YAgSe2 (P2/m)

YAgSe2 was built from YAgS2 (P2/m) by replacing S by Se.

PBEsol: plane-wave DFT (our DFT code), gave the structure
HSE06: hybrid DFT (VASP), at the PBEsol geometry

Computing times, on virtual CPUs of a shared AMD EPYC server
Method | k-points | One run
PBEsol (our DFT code) | 4×6×4 | 49 s on 1 CPU
r2SCAN (our DFT code) | 4×6×4 | 56 s on 1 CPU
TASK (GPAW) | 4×6×4 | not given
HSE06 (VASP) | 2×4×2 | not given
Hartree-Fock (VASP) | 2×4×2 | not given
One run is the wall time to compute the 8-atom cell from scratch, at fixed geometry with those k-points, plus any analysis of its bands, orbitals and charges, which differs between methods.

For the thermal conductivity, force constants were fitted to randomly displaced supercells, with k-meshes of their own, for the phonons' Boltzmann equation with three-phonon, four-phonon and isotope scattering. The crystal is perfect, ordered and at its 0 K volume, and conduction and scattering by electrons are left out. With r2SCAN or PBEsol, half of about 90 measured crystals came within a fifth and nine in ten within a factor of 2, not counting the softest and most anharmonic, for which no value is given. Heat that tunnels between modes is added, by Wigner's formula. A learned potential lacks long-range dipole forces, and is typically 10 to 25% from DFT.

data_YAgSe2
_symmetry_space_group_name_H-M 'P2/m'
_symmetry_Int_Tables_number 10
_cell_length_a 6.753
_cell_length_b 4.156
_cell_length_c 7.151
_cell_angle_alpha 90
_cell_angle_beta 90.18
_cell_angle_gamma 90
loop_
_atom_site_label
_atom_site_fract_x
_atom_site_fract_y
_atom_site_fract_z
Se1 0.2273 0 0.3289
Se2 0.7667 0.5 0.1573
Y1 0 0 0
Y2 0 0.5 0.5
Ag1 0.6146 0 0.3264

At 0 K, PBEsol finds no imaginary vibration at the zone centre.

Property | Method and value
Band gap (eV) | PBEsol gives 1.24, HSE06 gives 2.20
Formation energy (eV/atom) | PBEsol gives −1.202
Volume per atom (Å³) | PBEsol gives 25.09
Mean lattice thermal conductivity at 300 K (W/(m K)) | PBEsol gives 1.126

In PBEsol the gap is indirect; the valence edge is mainly Se p; the conduction edge is mainly Y d. Hartree-Fock typically makes a semiconductor's gap 5.9 eV too wide. Hartree-Fock in the program VASP disagrees on the band gap, giving 8.33 eV. r2SCAN in our DFT code disagrees on the mean lattice thermal conductivity at 300 K, giving 0.729 W/(m K).